Relaxed structures: AlBN2

In AlBN2, every Al atom was replaced by Sc, In or Sb. Each began in the structure of AlBN2, and the atoms and the lattice relaxed within its symmetry.

AlBN2 (P-6m2), unstable to distortion according to a learned potential, relaxed in rev-vdW-DF2 (VASP):
{"group": "P-6m2", "cell": {"a": 2.874, "c": 7.421}, "sites": [["Al", "1c", "1/3", "2/3", 0], ["B", "1f", "2/3", "1/3", 0.5], ["N", "1a", 0, 0, 0], ["N", "1b", 0, 0, 0.5]]}

ScBN2 (P-6m2), unstable to distortion according to a learned potential, relaxed in rev-vdW-DF2 (VASP):
{"group": "P-6m2", "cell": {"a": 3.165, "c": 6.993}, "sites": [["B", "1f", "2/3", "1/3", 0.5], ["N", "1a", 0, 0, 0], ["N", "1b", 0, 0, 0.5], ["Sc", "1c", "1/3", "2/3", 0]]}

InBN2 (P-6m2), unstable to distortion according to a learned potential, relaxed in rev-vdW-DF2 (VASP):
{"group": "P-6m2", "cell": {"a": 3.238, "c": 7.436}, "sites": [["B", "1f", "2/3", "1/3", 0.5], ["In", "1c", "1/3", "2/3", 0], ["N", "1a", 0, 0, 0], ["N", "1b", 0, 0, 0.5]]}

SbBN2 (P-6m2), unstable to distortion according to a learned potential, relaxed in rev-vdW-DF2 (VASP):
{"group": "P-6m2", "cell": {"a": 3.334, "c": 6.511}, "sites": [["B", "1f", "2/3", "1/3", 0.5], ["N", "1a", 0, 0, 0], ["N", "1b", 0, 0, 0.5], ["Sb", "1c", "1/3", "2/3", 0]]}

SbBN2 (P-6m2), held on the lattice of AlBN2, relaxed in rev-vdW-DF2 (VASP):
{"group": "P-6m2", "cell": {"a": 2.874, "c": 7.422}, "sites": [["B", "1f", "2/3", "1/3", 0.5], ["N", "1a", 0, 0, 0], ["N", "1b", 0, 0, 0.5], ["Sb", "1c", "1/3", "2/3", 0]]}
